Relaxed structures: SrCaP4

Hydrostatic pressure was applied to SrCaP4. The atoms and the lattice relaxed at each pressure.

SrCaP4 (C2), unstable to distortion according to a learned potential, relaxed in PBEsol:
{"group": "C2", "cell": {"a": 6.575, "b": 5.462, "c": 7.374, "beta": 105.76}, "sites": [["Ca", "2b", 0, 0.6959, 0.5], ["P", "4c", 0.098, 0.2065, 0.6535], ["P", "4c", 0.1645, 0.4201, 0.2216], ["Sr", "2a", 0, 0.9099, 0]]}

SrCaP4 (C2), at 1 GPa, relaxed in r2SCAN:
{"group": "C2", "cell": {"a": 6.702, "b": 5.473, "c": 7.488, "beta": 106.49}, "sites": [["Ca", "2b", 0, 0.6917, 0.5], ["P", "4c", 0.1037, 0.2043, 0.6497], ["P", "4c", 0.1742, 0.4225, 0.2216], ["Sr", "2a", 0, 0.9138, 0]]}

SrCaP4 (C2), at 1 GPa, relaxed in PBEsol:
{"group": "C2", "cell": {"a": 6.53, "b": 5.442, "c": 7.317, "beta": 105.88}, "sites": [["Ca", "2b", 0, 0.6963, 0.5], ["P", "4c", 0.0993, 0.2067, 0.6547], ["P", "4c", 0.1621, 0.4195, 0.22], ["Sr", "2a", 0, 0.9104, 0]]}

SrCaP4 (C2), at 2 GPa, relaxed in r2SCAN:
{"group": "C2", "cell": {"a": 6.637, "b": 5.454, "c": 7.424, "beta": 106.34}, "sites": [["Ca", "2b", 0, 0.6928, 0.5], ["P", "4c", 0.1025, 0.2051, 0.6512], ["P", "4c", 0.1711, 0.4216, 0.2214], ["Sr", "2a", 0, 0.9129, 0]]}

SrCaP4 (C2), at 2 GPa, relaxed in PBEsol:
{"group": "C2", "cell": {"a": 6.489, "b": 5.424, "c": 7.265, "beta": 106.0}, "sites": [["Ca", "2b", 0, 0.6966, 0.5], ["P", "4c", 0.1004, 0.2068, 0.6557], ["P", "4c", 0.16, 0.419, 0.2185], ["Sr", "2a", 0, 0.9108, 0]]}

SrCaP4 (C2), at 3 GPa, relaxed in r2SCAN:
{"group": "C2", "cell": {"a": 6.581, "b": 5.438, "c": 7.37, "beta": 106.28}, "sites": [["Ca", "2b", 0, 0.6938, 0.5], ["P", "4c", 0.1015, 0.2056, 0.6525], ["P", "4c", 0.1684, 0.4209, 0.2211], ["Sr", "2a", 0, 0.9121, 0]]}

SrCaP4 (C2), at 3 GPa, relaxed in PBEsol:
{"group": "C2", "cell": {"a": 6.454, "b": 5.405, "c": 7.218, "beta": 106.09}, "sites": [["Ca", "2b", 0, 0.6968, 0.5], ["P", "4c", 0.1016, 0.207, 0.6567], ["P", "4c", 0.1582, 0.4185, 0.217], ["Sr", "2a", 0, 0.9111, 0]]}
